Relaxed structures: Sr2CaS3

In Sr2CaS3, every S atom was replaced by Se or Te. Each began in the structure of Sr2CaS3, and the atoms and the lattice relaxed within its symmetry.

Sr2CaS3 (P-3m1), relaxed in HSE06 (VASP):
{"group": "P-3m1", "cell": {"a": 4.191, "c": 10.271}, "sites": [["Ca", "1a", 0, 0, 0], ["S", "1b", 0, 0, 0.5], ["S", "2d", "1/3", "2/3", 0.8444], ["Sr", "2d", "1/3", "2/3", 0.328]]}

Sr2CaS3 (P-3m1), relaxed in WC (SIESTA):
{"group": "P-3m1", "cell": {"a": 4.151, "c": 10.171}, "sites": [["Ca", "1a", 0, 0, 0], ["S", "1b", 0, 0, 0.5], ["S", "2d", "1/3", "2/3", 0.8455], ["Sr", "2d", "1/3", "2/3", 0.3275]]}

Sr2CaSe3 (P-3m1), relaxed in HSE06 (VASP):
{"group": "P-3m1", "cell": {"a": 4.357, "c": 10.677}, "sites": [["Ca", "1a", 0, 0, 0], ["Se", "1b", 0, 0, 0.5], ["Se", "2d", "1/3", "2/3", 0.8441], ["Sr", "2d", "1/3", "2/3", 0.3282]]}

Sr2CaSe3 (P-3m1), relaxed in WC (SIESTA):
{"group": "P-3m1", "cell": {"a": 4.311, "c": 10.551}, "sites": [["Ca", "1a", 0, 0, 0], ["Se", "1b", 0, 0, 0.5], ["Se", "2d", "1/3", "2/3", 0.8449], ["Sr", "2d", "1/3", "2/3", 0.3279]]}

Sr2CaTe3 (P-3m1), relaxed in HSE06 (VASP):
{"group": "P-3m1", "cell": {"a": 4.661, "c": 11.42}, "sites": [["Ca", "1a", 0, 0, 0], ["Sr", "2d", "1/3", "2/3", 0.3285], ["Te", "1b", 0, 0, 0.5], ["Te", "2d", "1/3", "2/3", 0.8439]]}

Sr2CaTe3 (P-3m1), relaxed in WC (SIESTA):
{"group": "P-3m1", "cell": {"a": 4.596, "c": 11.253}, "sites": [["Ca", "1a", 0, 0, 0], ["Sr", "2d", "1/3", "2/3", 0.3282], ["Te", "1b", 0, 0, 0.5], ["Te", "2d", "1/3", "2/3", 0.8447]]}

Sr2CaSe3 (P-3m1), held on the lattice of Sr2CaS3, relaxed in r2SCAN (VASP):
{"group": "P-3m1", "cell": {"a": 4.195, "c": 10.283}, "sites": [["Ca", "1a", 0, 0, 0], ["Se", "1b", 0, 0, 0.5], ["Se", "2d", "1/3", "2/3", 0.8453], ["Sr", "2d", "1/3", "2/3", 0.3276]]}

Sr2CaSe3 (P-3m1), held on the lattice of Sr2CaS3, relaxed in PBEsol (Quantum ESPRESSO):
{"group": "P-3m1", "cell": {"a": 4.141, "c": 10.149}, "sites": [["Ca", "1a", 0, 0, 0], ["Se", "1b", 0, 0, 0.5], ["Se", "2d", "1/3", "2/3", 0.8456], ["Sr", "2d", "1/3", "2/3", 0.3274]]}

Sr2CaSe3 (P-3m1), held on the lattice of Sr2CaS3, relaxed in SCAN (VASP):
{"group": "P-3m1", "cell": {"a": 4.188, "c": 10.273}, "sites": [["Ca", "1a", 0, 0, 0], ["Se", "1b", 0, 0, 0.5], ["Se", "2d", "1/3", "2/3", 0.8451], ["Sr", "2d", "1/3", "2/3", 0.3276]]}

Sr2CaSe3 (P-3m1), held on the lattice of Sr2CaS3, relaxed in HSE06 (VASP):
{"group": "P-3m1", "cell": {"a": 4.191, "c": 10.271}, "sites": [["Ca", "1a", 0, 0, 0], ["Se", "1b", 0, 0, 0.5], ["Se", "2d", "1/3", "2/3", 0.845], ["Sr", "2d", "1/3", "2/3", 0.3277]]}

Sr2CaSe3 (P-3m1), held on the lattice of Sr2CaS3, relaxed in WC (SIESTA):
{"group": "P-3m1", "cell": {"a": 4.151, "c": 10.172}, "sites": [["Ca", "1a", 0, 0, 0], ["Se", "1b", 0, 0, 0.5], ["Se", "2d", "1/3", "2/3", 0.8461], ["Sr", "2d", "1/3", "2/3", 0.3272]]}
